Crystal record: MnIrCoAl (P4222)

This crystal was built from MnIrCoAl (F-43m) by rearranging the Al and Mn atoms into a pattern of space group P4222.

Method
We optimised the atoms and lattice with plane-wave r2SCAN in our DFT code, keeping the symmetry. We then ran the hybrid HSE06 (our DFT code) on the result. For comparison we relaxed it with PBEsol (our DFT code).

Computing times, on virtual CPUs of a shared AMD EPYC server
Method | k-points | One run
r2SCAN (our DFT code) | 6×6×6 | 5 min on 2 CPUs
r2SCAN (GPAW) | 6×6×6 | not given
PBEsol (our DFT code) | 6×6×6 | 2.7 min on 1 CPU
r2SCAN (our DFT code, second run) | 6×6×6 | 1.7 min on 2 CPUs
HSE06 (our DFT code) | 6×6×6 | 2.5 min on 16 CPUs
PBEsol+DMFT (w2dynamics) | 6×6×6 | not given
One run is the wall time to compute the 16-atom cell from scratch, at fixed geometry with those k-points, plus any analysis of its bands, orbitals and charges, which differs between methods. DMFT's k-points and times are for primitive cells, which can have fewer atoms, and one run covers its bands and all the iterations of its loop.

r2SCAN tends to overstate a metal's moments. The formation energy's elemental references include antiferromagnetic fcc Mn. HSE06 tends to make a metal's bands too wide and its moments too large, so a GGA is often nearer to measurement. The spins were started parallel, and another order may lie lower.

Properties
Property | r2SCAN | HSE06 | PBEsol
Formation energy (eV/atom) | −0.564 | n/a | −0.406
Spin moment per atom (μB) | 1.13 | 1.30 | 1.01
Volume per atom (Å³) | 12.81 | n/a | 12.43
Bulk modulus (GPa) | n/a | n/a | 227

It has no band gap in r2SCAN, and the states at the Fermi level are mainly Co d, Mn d and Ir d. It has none in HSE06 either. Dynamical mean-field theory (PBEsol+DMFT in w2dynamics; U = 7.3 eV and J = 0.88 eV on Co d; U = 6 eV and J = 0.76 eV on Mn d) describes the paramagnet at 600 K. Such results depend on U and J. The paramagnet is a bad metal, in which d electrons of Mn scatter too strongly to form quasiparticles, so it has no mass enhancement. It has unscreened d moments of up to 3.6 μB.

Stability
At 0 K, PBEsol finds no imaginary vibration at the zone centre. In r2SCAN another ordering, of space group F-43m, lies 26 meV/atom lower.

Structure
The crystal is tetragonal (P4222). Its primitive cell in extended XYZ format, in Å:
16
Lattice="0 0 -5.8947 0 -5.8947 0 -5.8987 0 0" pbc="T T T"
Al -2.949 -2.947 -2.947
Al 0 0 -2.947
Al 0 0 0
Al -2.949 0 -2.947
Mn 0 -2.947 0
Mn -2.949 0 0
Mn -2.949 -2.947 0
Mn 0 -2.947 -2.947
Co -1.475 -1.464 -1.483
Co -4.424 -4.43 -1.483
Co -4.424 -1.464 -4.412
Co -1.475 -4.43 -4.412
Ir -4.424 -4.437 -4.405
Ir -1.475 -1.457 -4.405
Ir -1.475 -4.437 -1.49
Ir -4.424 -1.457 -1.49